Computed properties of CoPdB2 (Pmc21)

CoPdB2 was derived from CoB (Pnma) by replacing 50% of the Co by Ni in an ordered pattern, then replacing Ni by Pd.

Method
We optimised the atoms and lattice with plane-wave PBEsol in our DFT code, keeping the symmetry. We then ran the hybrid HSE06 (our DFT code) and the hybrid HSEsol (our DFT code) on the result. For comparison we relaxed it with the machine-learned potential SevenNet-l3i5.

Computing times, on virtual CPUs of a shared AMD EPYC server
Method | k-points | One run
PBEsol (our DFT code) | 7×13×10 | 61 s on 1 CPU
r2SCAN (VASP) | 7×13×10 | not given
mBEEF (VASP) | 7×13×10 | not given
HSE06 (our DFT code) | 6×11×8 | 1.7 min on 4 CPUs
HSEsol (our DFT code) | 6×11×8 | 1.8 min on 4 CPUs
RPA@r2SCAN (VASP) | n/a | not given
SevenNet-l3i5 | n/a | under 1 s on 1 CPU
One run is the wall time to compute the 8-atom cell from scratch, at fixed geometry with those k-points, plus any analysis of its bands, orbitals and charges, which differs between methods. The RPA's time for a cell covers about twenty starts of its program, on the primitive cell and several k-meshes, which count as one run.

The properties listed below are for a state with no moment on Co. HSE06 tends to make a metal's bands too wide and its moments too large, so a GGA is often nearer to measurement. HSEsol tends to make a metal's bands too wide and its moments too large, so a GGA is often nearer to measurement. HSEsol is HSE06's screened hybrid on PBEsol in place of PBE. The density of states is a broadened average over interpolated bands, and can be 20% or more from the value at the Fermi level itself.

Structure
The crystal is orthorhombic (Pmc21). Its primitive cell in POSCAR format:
CoPdB2
1.0
5.6346 0 0
0 3.0205 0
0 0 4.1998
B Pd Co
4 2 2
Direct
0.0323 0.25 0.6472
0.9788 0.75 0.4292
0.4788 0.75 0.0708
0.5323 0.25 0.8528
0.1717 0.25 0.1348
0.6717 0.25 0.3652
0.8172 0.75 0.8607
0.3172 0.75 0.6393

Properties
Formation energy (eV/atom): PBEsol gives −0.175, SevenNet-l3i5 gives −0.154
Volume per atom (Å³): PBEsol gives 8.93, SevenNet-l3i5 gives 9.33
Bulk modulus (GPa): PBEsol gives 261, SevenNet-l3i5 gives 224
Density of states at E_F (states/eV per atom): PBEsol gives 0.57, HSE06 gives 0.36, HSEsol gives 0.36
Shear modulus (GPa): PBEsol gives 91, SevenNet-l3i5 gives 63
Debye temperature from elasticity (K): PBEsol gives 521, SevenNet-l3i5 gives 440
Highest phonon at Γ (cm⁻¹): PBEsol gives 790, SevenNet-l3i5 gives 751

It has no band gap in PBEsol. It has none in HSE06 or HSEsol either.

Stability
At 0 K, PBEsol finds no imaginary vibration at the zone centre. The RPA's numerical error is about 5 meV per atom in a crystal with a clear gap and 15 in one without, or at times three times that, so it doesn't resolve smaller differences. Its formation energies count from magnetic elements whose own energies can be 0.1 to 0.2 eV per atom off. In RPA@r2SCAN (VASP), at the PBEsol geometry and so with some strain energy, this crystal's formation energy from the elements is −0.033 eV/atom.